Relaxed structures: TiVSi4

In TiVSi4, a fraction x of the V atoms was replaced by Nb. Every composition used one cell of 12 atoms with 2 of these sites, and the atoms and the lattice relaxed.

Ti2NbVSi8 (C222), relaxed in PBE (VASP):
{"group": "C222", "cell": {"a": 8.231, "b": 8.543, "c": 4.76}, "sites": [["Nb", "2d", 0, 0, 0.5], ["Si", "4e", 0.166, 0, 0], ["Si", "4f", 0.1586, 0.5, 0.5], ["Si", "8l", 0.0917, 0.2545, 0.2431], ["Ti", "4k", 0.25, 0.25, 0.7465], ["V", "2b", 0, 0.5, 0]]}
